Crystal record: In5NAsP2Sb (Pm)

In5NAsP2Sb was modelled from In5NAs3Sb (R3m; itself made from InAs by substitution) by replacing 66.7% of the As by P in an ordered pattern.

How was it computed?
Structure relaxed by PBEsol in the program VASP. Relaxed separately: the machine-learned potential PET-OMAD-S.

Computing times, on virtual CPUs of a shared Intel Xeon server
Method | k-points | One run
PBEsol (VASP) | 7×4×2 | 2.9 min on 12 CPUs
r2SCAN (VASP) | 7×4×2 | 6.8 min on 12 CPUs
MGGAC (VASP) | 7×4×2 | 11 min on 12 CPUs
PET-OMAD-S | n/a | under 1 s on 1 CPU
One run is the wall time to compute the 20-atom cell from scratch, at fixed geometry with those k-points, plus any analysis of its bands, orbitals and charges, which differs between methods.

The formation energy's elemental references include orthorhombic P. The density of states is a broadened average over interpolated bands, and can be 20% or more from the value at the Fermi level itself.

Where are the atoms?
The crystal is monoclinic (Pm). Its primitive cell in POSCAR format:
In5NAsP2Sb
1.0
-2.0617 -3.5709 0
-6.2088 3.5847 0.0036
2.077 -1.1992 -17.2183
N P As In Sb
2 4 2 10 2
Direct
0 0.0006 0.9983
0.5 0.4973 0.9983
0.5 0.8921 0.1754
0 0.3907 0.1754
0.5 0.7077 0.6142
0.5 0.1049 0.8186
0 0.203 0.6134
0 0.607 0.8165
0.5 0.842 0.0247
0 0.3414 0.0255
0 0.7395 0.2229
0.5 0.2414 0.2244
0 0.1512 0.4632
0.5 0.6602 0.4688
0.5 0.0525 0.672
0 0.5605 0.6657
0 0.9628 0.873
0.5 0.4517 0.8729
0 0.7917 0.3878
0.5 0.3019 0.3891

What is known of its stability?
At 0 K, PET-OMAD-S finds no imaginary vibration in a supercell of 40 atoms.

What does the calculation predict?
Property | PBEsol | PET-OMAD-S
Formation energy (eV/atom) | 0.018 | 0.019
Volume per atom (Å³) | 25.45 | 25.40
Bulk modulus (GPa) | n/a | 61
Density of states within 0.4 eV of E_F (states/eV per atom) | 0.10 | n/a

It has no band gap in PBEsol.